Relaxed structures from a DFT study of interstitial Cl in GeSe2 (I-42d)

They can include metastable forms and reference structures, such as a clean host or a free molecule. Learned potentials proposed many of the starting structures, and made any amorphous part.

A periodic cell (ClGe16Se32, charge -1), relaxed in r2SCAN+rVV10:
49
Lattice="-11.5864 0 0 0 -11.5864 0 -5.7932 -5.7932 9.6418" pbc="T T T"
Ge -5.848 -5.837 0.038
Ge -11.45 -5.676 0.132
Se -7.342 -1.434 1.046
Se -1.374 -7.445 1.079
Se -1.301 -1.513 1.125
Se -4.452 -10.127 1.172
Se -4.422 -4.334 1.211
Se -10.104 -10.201 1.256
Se -7.33 -7.217 1.293
Se -10.532 -5.035 2.283
Ge -5.875 -2.815 2.323
Ge -11.599 -8.766 2.426
Ge -5.869 -8.7 2.432
Ge -11.581 -2.918 2.534
Se -4.529 -12.834 3.476
Se -4.375 -7.241 3.553
Se -7.25 -4.279 3.574
Se -10.136 -13.013 3.682
Se -13.054 -10.166 3.656
Se -7.18 -10.247 3.663
Se -13.281 -4.133 3.664
Se -10.129 -7.467 3.81
Ge -8.683 -14.477 4.839
Ge -3.103 -14.218 4.756
Ge -2.909 -8.646 4.771
Ge -8.651 -8.911 4.939
Se -4.338 -10.135 5.916
Se -13.1 -7.104 5.925
Se -13.145 -12.944 5.995
Se -10.091 -4.407 5.993
Se -4.47 -4.119 5.973
Se -7.28 -13.09 6.14
Se -10.133 -10.288 6.135
Se -7.237 -7.376 6.094
Ge -14.476 -5.484 7.043
Ge -8.675 -5.87 7.228
Ge -14.502 -11.485 7.269
Ge -8.773 -11.755 7.407
Se -15.893 -6.943 8.162
Se -12.965 -15.769 8.32
Se -12.922 -10.129 8.402
Se -10.202 -7.242 8.418
Se -7.35 -15.949 8.49
Se -10.278 -13.192 8.524
Se -15.896 -12.953 8.486
Se -7.422 -10.284 8.606
Cl -16.068 -9.524 9.201
Ge -11.669 -5.752 9.546
Ge -17.336 -17.323 9.587

A periodic cell (ClGe16Se32, charge +1), relaxed in r2SCAN+rVV10:
49
Lattice="-11.5864 0 0 0 -11.5864 0 -5.7932 -5.7932 9.6418" pbc="T T T"
Ge -11.501 -11.591 0.19
Ge -11.433 -5.721 0.211
Se -4.538 -4.549 0.816
Se -4.371 -9.969 1.081
Se -7.134 -1.404 1.236
Se -10.037 -10.115 1.337
Se -7.483 -7.222 1.261
Se -1.355 -1.462 1.387
Se -1.241 -7.121 1.493
Se -10.01 -4.307 1.456
Ge -5.741 -3.039 2.248
Ge -5.854 -8.58 2.309
Ge -11.435 -8.67 2.592
Ge -11.501 -2.886 2.616
Se -4.19 -13.238 3.426
Se -4.357 -7.148 3.466
Se -13.049 -10.078 3.597
Se -7.212 -10.051 3.578
Se -7.143 -4.372 3.612
Se -10.042 -13.004 3.769
Se -10.097 -7.249 3.924
Se -12.868 -4.384 3.881
Ge -2.977 -8.622 4.705
Ge -8.488 -14.442 4.855
Ge -2.931 -3.054 4.874
Ge -8.538 -8.668 4.976
Se -4.542 -10.086 5.751
Se -6.888 -13.021 5.887
Se -13.253 -12.639 5.875
Se -13.157 -7.263 6.026
Se -7.07 -7.221 6.149
Se -9.889 -4.289 6.123
Se -4.415 -4.346 6.149
Se -9.851 -10.244 6.215
Ge -8.156 -11.552 7.226
Ge -14.798 -11.304 7.235
Ge -14.551 -5.844 7.304
Ge -8.527 -5.783 7.349
Se -11.476 -12.999 7.446
Se -13.046 -15.975 8.389
Se -15.94 -12.954 8.469
Se -13.412 -9.899 8.481
Se -10.062 -7.22 8.452
Se -7.136 -15.945 8.628
Se -6.968 -10.032 8.563
Se -15.905 -7.268 8.6
Cl -9.073 -12.963 8.693
Ge -12.093 -11.614 9.406
Ge -11.53 -17.343 9.598

A periodic cell (ClGe16Se32, atomic moments summing to 0.7 μB), relaxed in r2SCAN+rVV10:
49
Lattice="-11.5864 0 0 0 -11.5864 0 -5.7932 -5.7932 9.6418" pbc="T T T"
Ge -11.491 -11.576 0.168
Ge -11.4 -5.762 0.229
Se -4.526 -4.489 0.907
Se -4.44 -9.967 1.068
Se -7.239 -1.387 1.117
Se -10.011 -10.13 1.335
Se -1.358 -1.451 1.338
Se -7.461 -7.152 1.373
Se -10.011 -4.31 1.478
Se -1.19 -7.163 1.563
Ge -5.816 -2.956 2.191
Ge -5.873 -8.578 2.357
Ge -11.392 -8.709 2.638
Ge -11.546 -2.896 2.597
Se -4.307 -13.137 3.318
Se -4.318 -7.191 3.501
Se -7.204 -10.069 3.624
Se -7.17 -4.317 3.583
Se -12.975 -10.132 3.67
Se -10.098 -13.004 3.768
Se -13.022 -4.356 3.752
Se -10.076 -7.283 3.967
Ge -2.94 -8.68 4.736
Ge -3.075 -2.977 4.745
Ge -8.51 -14.406 4.843
Ge -8.53 -8.694 5.035
Se -6.89 -12.981 5.819
Se -4.482 -10.121 5.81
Se -13.294 -12.906 5.851
Se -13.153 -7.257 6.029
Se -4.484 -4.391 6.013
Se -7.076 -7.183 6.145
Se -9.901 -4.232 6.143
Se -9.852 -10.265 6.28
Ge -14.701 -11.469 7.178
Ge -8.102 -11.537 7.24
Ge -14.572 -5.79 7.225
Ge -8.541 -5.749 7.345
Se -11.398 -12.987 7.713
Se -13.079 -15.905 8.317
Se -10.092 -7.176 8.433
Se -15.94 -13.012 8.484
Se -13.42 -9.989 8.467
Se -15.907 -7.222 8.542
Se -7.135 -15.922 8.628
Se -6.874 -10.033 8.562
Cl -8.776 -12.94 8.762
Ge -11.604 -17.305 9.544
Ge -12.013 -11.608 9.481

A periodic cell (ClGe16Se32, charge +1), relaxed in r2SCAN+rVV10:
49
Lattice="-11.5864 0 0 0 -11.5864 0 -5.7932 -5.7932 9.6418" pbc="T T T"
Ge -0.034 -11.495 0.002
Ge -5.761 -0.471 0.27
Cl -4.383 -9.09 1.02
Se -1.437 -7.13 1.035
Se -10.134 -4.302 1.046
Se -7.323 -7.017 1.088
Se -10.179 -10.053 1.2
Se -4.469 -4.34 1.166
Se -7.504 -1.777 1.162
Se -1.406 -1.442 1.183
Se -4.388 -11.487 2.253
Ge -11.606 -8.516 2.32
Ge -11.561 -2.925 2.319
Ge -6.13 -3.206 2.393
Ge -5.822 -8.181 2.462
Se -13.108 -9.887 3.531
Se -7.149 -9.879 3.468
Se -10.158 -7.063 3.507
Se -13.064 -4.384 3.466
Se -10.167 -13.103 3.6
Se -4.778 -13.283 3.797
Se -4.38 -6.873 3.788
Se -7.369 -4.542 3.848
Ge -8.72 -8.536 4.688
Ge -2.928 -8.461 4.806
Ge -14.351 -2.913 4.756
Ge -8.811 -2.953 4.893
Se -13.028 -12.842 5.748
Se -10.148 -10.08 5.752
Se -4.365 -10.007 5.904
Se -7.352 -13.025 5.995
Se -7.348 -7.207 6.091
Se -12.992 -7.13 6.051
Se -10.266 -4.353 6.128
Se -4.139 -4.202 6.204
Ge -14.518 -11.507 7.044
Ge -8.737 -11.439 7.073
Ge -8.816 -5.811 7.32
Ge -14.311 -5.7 7.404
Se -10.231 -12.875 8.191
Se -13.065 -10.042 8.189
Se -15.948 -12.952 8.268
Se -7.293 -10.03 8.314
Se -10.143 -7.437 8.415
Se -15.952 -7.103 8.388
Se -7.403 -15.906 8.524
Se -12.801 -16.083 8.842
Ge -11.656 -11.473 9.431
Ge -5.804 -11.491 9.457

A periodic cell (ClGe16Se32, atomic moments summing to 0.6 μB), relaxed in r2SCAN+rVV10:
49
Lattice="-11.5864 0 0 0 -11.5864 0 -5.7932 -5.7932 9.6418" pbc="T T T"
Se -7.159 -7.291 1.004
Se -1.843 -7.153 0.961
Cl -10.157 -10.938 1.101
Se -4.363 -10.193 1.121
Se -4.319 -4.371 1.126
Se -10.204 -4.551 1.193
Se -1.435 -1.7 1.178
Se -7.206 -1.485 1.206
Se -10.027 -8.266 2.125
Ge -5.781 -8.707 2.308
Ge -11.571 -3.074 2.443
Ge -5.756 -2.949 2.363
Ge -12.26 -8.096 2.828
Se -13.191 -10.234 3.441
Se -7.193 -4.412 3.543
Se -10.142 -13.192 3.635
Se -4.269 -13.135 3.566
Se -7.238 -10.041 3.6
Se -4.364 -7.339 3.605
Se -12.987 -4.475 3.714
Se -9.612 -6.782 3.889
Ge -3.04 -8.938 4.776
Ge -14.484 -3.011 4.827
Ge -8.601 -2.966 4.795
Ge -8.463 -8.527 4.973
Se -7.184 -13.043 5.918
Se -10.052 -10.05 5.893
Se -13.078 -7.457 5.874
Se -13.078 -13.118 6.023
Se -4.47 -10.343 5.991
Se -4.33 -4.502 5.995
Se -9.979 -4.336 6.159
Se -7.019 -7.245 6.33
Ge -8.673 -11.577 7.066
Ge -14.549 -11.695 7.216
Ge -14.441 -5.97 7.151
Ge -8.559 -5.79 7.363
Se -10.203 -13.001 8.177
Se -13.071 -16.052 8.35
Se -7.243 -10.173 8.306
Se -15.769 -7.581 8.273
Se -16.033 -13.126 8.374
Se -13.103 -10.197 8.374
Se -10.091 -7.264 8.429
Se -7.035 -16.084 8.633
Ge -11.537 -11.571 9.508
Ge -5.718 -6.271 9.492
Ge -5.934 -11.687 9.574
Ge -11.599 -5.849 9.586

A periodic cell (ClGe16Se32, charge -1), relaxed in r2SCAN+rVV10:
49
Lattice="-11.5864 0 0 0 -11.5864 0 -5.7932 -5.7932 9.6418" pbc="T T T"
Ge -11.307 -5.239 0.081
Ge -11.33 -0.187 0.15
Se -4.445 -4.542 1.04
Se -4.367 -10.094 1.196
Se -7.173 -1.453 1.202
Se -9.874 -10.535 1.438
Cl -1.166 -6.104 1.448
Se -1.264 -1.581 1.366
Se -7.411 -7.191 1.472
Se -9.834 -4.106 1.497
Ge -11.64 -8.893 2.096
Ge -5.737 -2.988 2.311
Ge -5.797 -8.638 2.431
Ge -11.414 -2.836 2.744
Se -4.167 -13.19 3.427
Se -4.09 -7.331 3.468
Se -7.147 -10.079 3.726
Se -10.23 -7.478 3.659
Se -7.139 -4.315 3.687
Se -12.804 -10.349 3.777
Se -10.011 -12.945 3.953
Se -12.758 -4.305 4.071
Ge -14.32 -8.871 4.709
Ge -8.697 -8.676 4.903
Ge -14.524 -2.987 4.898
Ge -8.452 -14.399 4.985
Se -6.852 -12.948 5.918
Se -4.378 -10.113 5.884
Se -13.012 -7.299 5.969
Se -7.163 -7.175 5.987
Se -13.229 -12.984 6.094
Se -4.368 -4.419 6.101
Se -9.87 -10.274 6.277
Se -9.867 -4.237 6.255
Ge -14.65 -11.505 7.247
Ge -14.46 -5.916 7.221
Ge -8.113 -11.48 7.338
Ge -8.487 -5.797 7.38
Se -10.965 -13.184 8.064
Se -6.825 -9.73 8.277
Se -15.898 -7.405 8.347
Se -13.002 -16.025 8.378
Se -13.261 -10.058 8.493
Se -10.01 -7.253 8.491
Se -7.032 -16.06 8.698
Se -16.015 -12.854 8.675
Se -8.882 -12.929 9.066
Ge -11.933 -11.652 9.62
Ge -11.525 -5.811 9.625

A periodic cell (ClGe16Se32, charge -1), relaxed in r2SCAN+rVV10:
49
Lattice="-11.5864 0 0 0 -11.5864 0 -5.7932 -5.7932 9.6418" pbc="T T T"
Ge -0.14 -11.582 0.07
Ge -11.439 -5.829 0.178
Se -4.592 -10.152 0.898
Se -4.338 -4.264 1.123
Se -1.482 -1.648 1.112
Se -7.383 -1.482 1.05
Se -7.191 -7.117 1.22
Se -10.245 -10.221 1.304
Se -10.023 -4.293 1.285
Se -1.328 -7.197 1.38
Cl -2.048 -10.171 2.179
Ge -5.804 -8.709 2.315
Ge -5.833 -2.808 2.265
Ge -11.57 -2.896 2.423
Ge -11.694 -8.872 2.624
Se -4.358 -12.944 3.416
Se -4.267 -7.362 3.53
Se -9.897 -7.301 3.451
Se -7.245 -4.259 3.512
Se -10.178 -12.979 3.648
Se -7.148 -10.139 3.624
Se -13.062 -4.306 3.624
Ge -2.996 -14.413 4.708
Ge -8.676 -14.434 4.773
Se -12.281 -9.589 4.837
Ge -8.548 -8.626 4.801
Ge -14.464 -8.654 4.975
Se -13.128 -12.977 5.9
Se -10.109 -4.319 5.941
Se -4.587 -4.126 5.885
Se -7.138 -13.102 5.992
Se -7.16 -7.167 6.047
Se -4.388 -10.115 6.09
Se -13.296 -6.919 6.123
Se -9.831 -10.079 6.221
Ge -14.514 -11.591 7.221
Ge -8.712 -5.775 7.177
Ge -14.794 -5.516 7.206
Ge -8.467 -11.664 7.295
Se -10.297 -7.163 8.286
Se -7.298 -15.924 8.413
Se -13.292 -15.745 8.426
Se -10.057 -13.047 8.398
Se -12.999 -10.178 8.377
Se -16.046 -7.098 8.42
Se -15.855 -13.052 8.524
Se -7.092 -10.239 8.555
Ge -11.876 -5.752 9.42
Ge -11.501 -11.585 9.578

A periodic cell (ClGe32Se64, charge -1), relaxed in r2SCAN+rVV10:
97
Lattice="0 -11.5864 -9.6418 -11.5864 0 -9.6418 11.5864 0 -9.6418" pbc="T T T"
Ge 0.001 -8.685 -26.505
Se -1.464 -10.157 -25.363
Ge -2.896 -8.726 -24.13
Ge 2.88 -8.681 -24.081
Se -4.352 -10.141 -22.915
Se 1.433 -10.13 -22.887
Se -1.515 -7.282 -22.869
Ge -2.92 -11.562 -21.668
Ge -3.032 -5.915 -21.655
Ge 2.889 -5.817 -21.704
Se 4.319 -10.158 -20.505
Se -1.48 -10.14 -20.451
Se -7.108 -10.009 -20.505
Se -4.548 -7.343 -20.523
Se 1.435 -7.241 -20.492
Se -1.685 -4.488 -20.417
Cl 1.248 -3.821 -19.984
Ge -5.804 -11.545 -19.253
Ge 0.102 -5.688 -19.258
Se 7.234 -10.155 -18.158
Se -1.449 -7.371 -18.247
Se -1.36 -1.498 -18.2
Se 1.411 -10.211 -18.056
Se -10.137 -10.103 -18.07
Se 4.37 -7.246 -18.105
Se -4.367 -4.351 -18.114
Se -4.371 -10.134 -18.003
Se -7.278 -7.204 -17.999
Se 1.134 -4.909 -17.168
Ge -0.091 -8.738 -16.943
Ge 5.817 -8.709 -16.933
Ge -5.823 -8.668 -16.835
Ge -0.014 -2.882 -16.798
Se 4.42 -10.174 -15.715
Se -7.284 -10.122 -15.67
Se 1.407 -7.343 -15.7
Se 7.261 -7.283 -15.713
Se -7.231 -4.291 -15.674
Se 4.355 -4.298 -15.672
Se -4.423 -1.388 -15.698
Se -1.458 -10.169 -15.624
Se -10.191 -7.244 -15.614
Se -4.355 -7.245 -15.646
Se -1.584 -4.22 -15.601
Se 1.413 -1.404 -15.604
Ge 2.938 -8.728 -14.575
Ge -2.904 -8.699 -14.469
Ge 2.884 -2.872 -14.474
Ge 8.676 -2.95 -14.428
Ge -3.037 -2.829 -14.426
Se -10.085 -4.506 -13.512
Se 4.335 -7.244 -13.352
Se -4.342 -10.147 -13.262
Se 1.511 -10.1 -13.333
Se -1.474 -7.205 -13.309
Se 1.453 -4.352 -13.29
Se 7.2 -4.415 -13.291
Se -7.237 -7.278 -13.247
Se -4.423 -4.295 -13.166
Se 4.324 -1.451 -13.245
Se -7.25 -1.437 -13.236
Se -1.534 -1.438 -13.236
Ge 3.017 -11.39 -12.101
Ge -2.91 -5.767 -12.085
Ge 2.889 -5.825 -12.114
Ge 2.866 -0.008 -12.061
Se -10.067 -1.159 -10.958
Se -1.506 -10.096 -10.863
Se 1.439 -7.253 -10.898
Se -7.171 -4.396 -10.907
Se -1.428 -4.357 -10.881
Se 4.303 -4.385 -10.869
Se 1.398 -1.459 -10.899
Se 7.246 -1.451 -10.878
Se -4.279 -7.252 -10.846
Se -4.376 -1.405 -10.82
Ge 0.003 -11.487 -9.676
Ge -5.762 -5.819 -9.679
Ge 0.015 -5.801 -9.675
Ge -0.025 -0.029 -9.653
Ge 5.777 -0.022 -9.692
Ge 5.745 -5.808 -9.631
Se -1.422 -7.242 -8.457
Se -4.361 -4.337 -8.457
Se 4.341 -1.482 -8.51
Se -7.254 -1.439 -8.455
Se 1.44 -4.356 -8.445
Se -1.456 -1.489 -8.448
Ge 5.792 -2.887 -7.265
Ge -5.791 -2.875 -7.25
Ge -0.006 -2.916 -7.231
Se -1.448 -4.358 -6.018
Se -4.316 -1.479 -6.018
Se 1.431 -1.45 -6.043
Ge 2.891 -2.87 -4.831
Se -1.456 -1.506 -3.582
Ge -2.89 -0.009 -2.43

A periodic cell (ClGe32Se64, charge +1), relaxed in r2SCAN+rVV10:
97
Lattice="0 -11.5864 -9.6418 -11.5864 0 -9.6418 11.5864 0 -9.6418" pbc="T T T"
Se -1.46 -10.16 -25.356
Ge -2.854 -8.701 -24.119
Se -1.264 -7.284 -23.06
Se -4.28 -10.142 -22.892
Se 1.427 -10.103 -22.89
Ge -2.503 -5.77 -21.758
Ge 2.837 -11.555 -21.662
Se -7.3 -10.223 -20.554
Se -1.439 -10.163 -20.462
Se 4.298 -10.124 -20.463
Se 1.508 -7.267 -20.452
Se -1.2 -4.307 -20.478
Cl -3.359 -7.152 -20.199
Ge -5.777 -11.565 -19.321
Ge 5.752 -11.575 -19.285
Ge 0.155 -5.795 -19.203
Ge 5.763 -5.793 -19.237
Se -4.577 -4.56 -18.435
Se -10.16 -10.104 -18.169
Se -4.387 -10.016 -18.186
Se 7.2 -10.142 -18.062
Se -1.465 -1.448 -18.12
Se 1.458 -10.172 -18.031
Se -7.473 -7.3 -18.036
Se 4.331 -7.236 -18.003
Se 1.519 -4.306 -17.98
Se -1.29 -7.168 -17.896
Ge -5.862 -8.653 -16.927
Ge -0.033 -2.88 -16.891
Ge 0.058 -8.738 -16.782
Ge 5.791 -8.688 -16.834
Se -4.394 -1.579 -15.852
Se -7.28 -4.425 -15.782
Se -1.528 -4.339 -15.757
Se -7.237 -10.135 -15.683
Se -10.139 -7.279 -15.697
Se -4.377 -7.224 -15.749
Se 1.378 -1.376 -15.723
Se -1.474 -10.122 -15.631
Se 1.516 -7.313 -15.558
Se 7.213 -7.253 -15.596
Se 4.291 -4.255 -15.647
Se 4.429 -10.164 -15.545
Ge -8.687 -8.704 -14.472
Ge -2.961 -8.659 -14.491
Ge -8.67 -2.968 -14.527
Ge -2.959 -2.916 -14.519
Ge 2.814 -2.792 -14.492
Ge 2.883 -8.833 -14.379
Ge 8.647 -2.91 -14.366
Se 4.093 -6.835 -13.385
Se 1.214 -4.207 -13.423
Se -4.384 -10.115 -13.274
Se -7.232 -7.262 -13.277
Se -1.539 -7.2 -13.28
Se -10.096 -4.389 -13.284
Se -4.416 -4.323 -13.287
Se -7.244 -1.511 -13.314
Se -1.498 -1.471 -13.322
Se 1.428 -10.209 -13.177
Se 4.267 -1.42 -13.233
Se 7.34 -4.489 -13.107
Ge -2.934 -11.548 -12.058
Ge -8.659 -5.823 -12.054
Ge -2.989 -5.767 -12.066
Ge -8.711 -0.148 -12.052
Ge 2.508 -5.533 -12.002
Ge -2.868 -0.025 -12.042
Se 5.882 -7.214 -11.832
Se -1.467 -10.132 -10.858
Se 1.279 -7.179 -10.876
Se -4.343 -1.445 -10.854
Se 7.202 -1.41 -10.863
Se -4.39 -7.222 -10.825
Se -7.263 -4.361 -10.816
Se -1.553 -4.327 -10.84
Se -10.19 -1.525 -10.836
Se 1.392 -1.431 -10.835
Se 3.908 -4.151 -10.74
Ge 5.277 -5.844 -9.856
Ge -0.17 -5.78 -9.591
Ge -0.023 -0.009 -9.583
Se 4.319 -1.454 -8.45
Se -1.536 -7.28 -8.39
Se 1.3 -4.368 -8.389
Se -4.384 -4.348 -8.383
Se -7.211 -1.401 -8.438
Se -1.496 -1.415 -8.378
Ge 5.753 -3.041 -7.406
Ge -0.012 -8.709 -7.261
Ge -5.805 -2.86 -7.21
Ge -0.086 -2.886 -7.177
Se -1.519 -4.326 -5.974
Se 1.442 -1.497 -6.019
Se -4.393 -1.467 -5.921
Se -1.486 -1.429 -3.588
Ge -0.018 -0.007 -0.035

A periodic cell (ClGe32Se64, atomic moments summing to 0.7 μB), relaxed in r2SCAN+rVV10:
97
Lattice="0 -11.5864 -9.6418 -11.5864 0 -9.6418 11.5864 0 -9.6418" pbc="T T T"
Ge -0.003 -8.74 -26.548
Se -1.47 -10.178 -25.365
Ge -2.833 -8.671 -24.141
Ge 2.898 -8.729 -24.09
Se -1.202 -7.21 -23.233
Se -4.273 -10.06 -22.869
Se 1.435 -10.12 -22.855
Ge -2.403 -5.758 -21.81
Ge -2.882 -11.557 -21.671
Ge 2.885 -5.827 -21.666
Se -7.302 -10.173 -20.54
Se 4.312 -10.16 -20.452
Se -1.131 -4.265 -20.507
Se -1.413 -10.163 -20.442
Se 1.467 -7.265 -20.407
Cl -2.982 -7.199 -20.275
Ge -5.794 -11.52 -19.296
Ge -0.003 -0.034 -19.29
Ge 0.117 -5.779 -19.155
Ge 5.763 -5.798 -19.235
Se -4.47 -4.495 -18.28
Se -4.408 -9.98 -18.15
Se 7.213 -10.153 -18.077
Se -10.138 -10.145 -18.133
Se -1.445 -1.465 -18.072
Se 1.414 -10.15 -18.046
Se 4.334 -7.246 -18.011
Se 1.53 -4.311 -17.952
Se -7.46 -7.169 -17.844
Se -1.339 -7.073 -17.764
Ge -5.766 -2.993 -16.959
Ge -5.888 -8.63 -16.874
Ge -0.017 -8.748 -16.786
Ge 5.781 -8.72 -16.843
Ge -0.001 -2.887 -16.842
Se -10.123 -7.318 -15.702
Se -4.383 -7.244 -15.665
Se -7.232 -4.379 -15.712
Se -1.506 -4.309 -15.678
Se -4.374 -1.5 -15.742
Se 1.425 -1.407 -15.663
Se -7.214 -10.154 -15.627
Se -1.53 -10.163 -15.648
Se 4.388 -10.19 -15.607
Se 1.445 -7.347 -15.605
Se 7.216 -7.267 -15.642
Se 4.353 -4.291 -15.621
Ge -2.957 -8.692 -14.454
Ge -8.658 -2.938 -14.498
Ge -2.932 -2.872 -14.459
Ge 2.854 -2.858 -14.458
Ge 2.859 -8.809 -14.447
Ge 8.629 -2.953 -14.369
Se 4.154 -7.038 -13.447
Se 1.306 -4.273 -13.356
Se -1.515 -7.242 -13.255
Se -10.098 -4.381 -13.289
Se -7.25 -1.481 -13.27
Se -1.481 -1.43 -13.258
Se 1.422 -10.217 -13.229
Se -4.371 -10.145 -13.224
Se -7.264 -7.268 -13.237
Se -4.372 -4.314 -13.242
Se 4.296 -1.433 -13.24
Se 7.351 -4.548 -13.09
Ge 2.688 -5.68 -12.062
Ge -2.948 -5.788 -12.049
Ge -8.722 -0.096 -12.036
Ge 2.859 -0.003 -12.017
Ge 8.667 -0.006 -12.035
Se 5.956 -7.212 -11.489
Se 1.35 -7.231 -10.892
Se -1.456 -10.169 -10.836
Se -4.382 -7.222 -10.822
Se -7.279 -4.372 -10.805
Se -1.504 -4.356 -10.827
Se -10.17 -1.521 -10.827
Se 1.432 -1.462 -10.813
Se -4.35 -1.392 -10.835
Se 7.221 -1.448 -10.838
Se 3.963 -4.227 -10.723
Ge 5.403 -5.822 -9.704
Ge -0.07 -5.807 -9.622
Ge -0.006 -0.038 -9.594
Ge 5.768 -0.022 -9.63
Se -1.473 -7.274 -8.409
Se 1.357 -4.361 -8.396
Se -4.383 -4.33 -8.412
Se 4.352 -1.492 -8.432
Se -7.216 -1.384 -8.42
Se -1.483 -1.437 -8.387
Ge -5.803 -2.859 -7.209
Ge -0.062 -2.904 -7.187
Se -1.516 -4.337 -6.002
Se 1.44 -1.495 -6.015
Se -4.375 -1.474 -5.928
Se -1.494 -1.466 -3.599

A periodic cell (ClGe32Se64, charge -1), relaxed in r2SCAN+rVV10:
97
Lattice="0 -11.5864 -9.6418 -11.5864 0 -9.6418 11.5864 0 -9.6418" pbc="T T T"
Se -1.438 -10.309 -25.188
Ge -2.873 -8.824 -24.157
Se 1.39 -10.208 -22.99
Se -1.485 -7.253 -22.992
Se -4.385 -10.075 -22.8
Ge 2.71 -5.785 -21.776
Ge -2.943 -11.566 -21.677
Se 4.302 -10.153 -20.551
Se -1.456 -10.142 -20.496
Se 1.349 -7.278 -20.549
Se -4.342 -7.238 -20.475
Se -1.482 -4.4 -20.48
Se -7.264 -10.195 -20.424
Ge 5.413 -5.857 -19.35
Ge 0.006 -11.581 -19.316
Ge 5.765 -11.554 -19.306
Ge -0.04 -5.843 -19.275
Ge -5.749 -5.797 -19.23
Ge 0.092 -0.182 -19.219
Se -4.364 -10.146 -18.053
Se 1.458 -10.138 -18.123
Se 7.177 -10.091 -18.095
Se -4.333 -4.305 -18.055
Se -1.455 -1.609 -18.105
Se -1.452 -7.285 -18.036
Se -7.207 -7.219 -18.016
Se 1.396 -4.437 -18.019
Se -10.071 -10.555 -17.868
Se 4.145 -7.238 -17.885
Ge 0.017 -8.734 -16.87
Ge 5.741 -8.654 -16.863
Ge -5.792 -8.706 -16.822
Ge -0.036 -2.978 -16.818
Ge -5.788 -2.873 -16.844
Se -10.32 -7.439 -15.941
Se -1.455 -10.144 -15.667
Se 7.325 -7.303 -15.733
Se 4.406 -4.404 -15.696
Se 4.385 -10.162 -15.62
Se -7.232 -10.125 -15.608
Se -4.338 -7.252 -15.629
Se 1.48 -7.318 -15.648
Se -1.465 -4.388 -15.566
Se -7.211 -4.31 -15.613
Se 1.466 -1.56 -15.641
Se -4.336 -1.5 -15.581
Ge -8.885 -8.692 -14.633
Ge 2.977 -2.965 -14.488
Ge 2.917 -8.751 -14.414
Ge -2.816 -8.635 -14.438
Ge -2.937 -2.977 -14.355
Ge -8.692 -2.873 -14.43
Ge 8.657 -2.826 -14.404
Se -7.462 -7.182 -13.419
Se -1.232 -7.207 -13.429
Se -10.244 -4.329 -13.387
Se 1.584 -4.464 -13.307
Se 4.354 -1.472 -13.269
Se -1.519 -1.414 -13.273
Se -4.249 -10.059 -13.187
Se 4.394 -7.338 -13.205
Se 7.244 -4.33 -13.235
Se -7.24 -1.444 -13.223
Se 1.465 -10.097 -13.126
Se -4.22 -4.53 -13.052
Ge 8.693 -5.836 -12.094
Ge 2.868 -0.005 -12.132
Ge 2.978 -5.872 -12.018
Ge -2.439 -5.728 -11.983
Ge -8.704 -0.05 -11.99
Ge -2.838 -11.514 -11.948
Se -5.247 -7.382 -11.303
Se -1.052 -3.986 -11.169
Se -10.18 -1.577 -10.967
Se 1.441 -1.44 -10.896
Se 4.368 -4.384 -10.812
Se -7.574 -4.319 -10.813
Se -4.323 -1.454 -10.795
Se 7.245 -1.388 -10.839
Se -1.351 -10.193 -10.667
Se 1.438 -7.123 -10.674
Se -3.176 -7.173 -10.233
Ge 0.305 -5.268 -9.742
Ge -5.798 -0.032 -9.598
Se -4.463 -4.552 -8.639
Se -7.232 -1.5 -8.418
Se -1.426 -1.398 -8.404
Se 4.36 -1.436 -8.44
Cl -1.142 -6.105 -8.35
Se 1.671 -3.99 -8.34
Ge -0.265 -8.923 -7.659
Ge -5.758 -3.015 -7.338
Ge 0.034 -2.752 -7.134
Se -4.363 -1.515 -6.117
Se -1.412 -4.207 -5.911
Se 1.483 -1.335 -5.909
Se -1.481 -1.397 -3.561

A periodic cell (ClGe16Se32, charge -1), relaxed in r2SCAN+rVV10:
49
Lattice="-11.5864 0 0 0 -11.5864 0 -5.7932 -5.7932 9.6418" pbc="T T T"
Ge -5.742 -0.06 0.016
Ge -11.399 -11.498 0.124
Se -4.715 -4.424 0.983
Se -7.404 -7.378 1.069
Se -1.398 -7.322 1.104
Se -4.358 -10.123 1.198
Se -9.939 -9.998 1.221
Se -10.188 -4.361 1.179
Se -7.275 -1.363 1.268
Se -1.289 -1.215 1.352
Cl -2.054 -4.135 1.679
Ge -5.823 -8.63 2.323
Ge -11.501 -8.638 2.37
Ge -5.926 -2.968 2.387
Ge -11.739 -3.065 2.452
Se -4.33 -7.147 3.434
Se -10.032 -13.16 3.52
Se -4.279 -13.236 3.499
Se -13.011 -10.059 3.539
Se -7.237 -10.055 3.593
Se -10.146 -7.165 3.656
Se -7.246 -4.429 3.675
Se -12.469 -4.188 4.494
Ge -2.926 -8.618 4.681
Ge -8.694 -8.636 4.817
Ge -8.708 -2.956 4.843
Ge -14.456 -2.984 4.884
Se -4.472 -10.012 5.803
Se -10.151 -10.131 5.935
Se -7.274 -13.093 6.038
Se -13.183 -12.889 5.974
Se -13.074 -7.289 6.014
Se -7.179 -7.306 6.064
Se -4.353 -4.377 6.099
Se -10.014 -4.423 6.22
Ge -8.729 -11.588 7.149
Ge -14.67 -11.448 7.07
Ge -14.476 -5.834 7.244
Ge -8.522 -5.844 7.362
Se -7.139 -10.164 8.151
Se -15.96 -12.968 8.328
Se -13.214 -10.068 8.309
Se -12.969 -16.012 8.409
Se -10.228 -12.982 8.366
Se -7.1 -15.94 8.506
Se -15.883 -7.239 8.517
Se -10 -7.292 8.553
Ge -11.905 -11.649 9.445
Ge -5.823 -11.563 9.572
